Au2AlGa3 (Pn-3m)

Au2AlGa3 was derived from AuGa2 (Fm-3m) by replacing 25% of the Ga by Al in an ordered pattern.

How was it computed?
Structure relaxed by PBE in a DFT program. Relaxed separately: the machine-learned potential SevenNet-l3i5.

Computing times, on virtual CPUs of a shared Intel Xeon (Granite Rapids) server
Method | k-points | One run
PBE | 5×5×5 | 33 s on 1 CPU
SevenNet-l3i5 | n/a | under 1 s on 1 CPU
One run is the wall time to compute the 12-atom cell from scratch, at fixed geometry with those k-points, plus any analysis of its bands, orbitals and charges, which differs between methods.

The density of states is a broadened average over interpolated bands, and can be 20% or more from the value at the Fermi level itself. The orbitals' densities at the program's own Fermi level add up to more than the PBE density of states. Two such values in three are over 10% too low, and some by half. PBE: This metal's shear constants change too much with the k-mesh or smearing to give.

Where are the atoms?
The crystal is cubic (Pn-3m). Its primitive cell in extended XYZ format, in Å:
12
Lattice="-6.171 0 0 0 0 -6.171 0 -6.171 0" pbc="T T T"
Ga -4.628 -4.628 -4.628
Ga -4.628 -1.543 -1.543
Ga -1.543 -1.543 -4.628
Ga -1.543 -1.543 -1.543
Ga -1.543 -4.628 -4.628
Ga -4.628 -4.628 -1.543
Al -1.543 -4.628 -1.543
Al -4.628 -1.543 -4.628
Au 0 0 0
Au 0 -3.085 -3.085
Au -3.085 -3.085 0
Au -3.085 0 -3.085

What is known of its stability?
At 0 K, PBE finds no imaginary vibration at the zone centre. Its PBE energy of mixing from AuGa2 and AuAl2 in the Fm-3m structure is +20 meV/atom.

What does the calculation predict?
Method | Formation energy (eV/atom) | Volume per atom (Å³) | Bulk modulus (GPa) | Density of states within 0.4 eV of E_F (states/eV per atom)
PBE | −0.270 | 19.58 | 74 | 0.34
SevenNet-l3i5 | −0.276 | 19.59 | 76 | n/a

It has no band gap in PBE.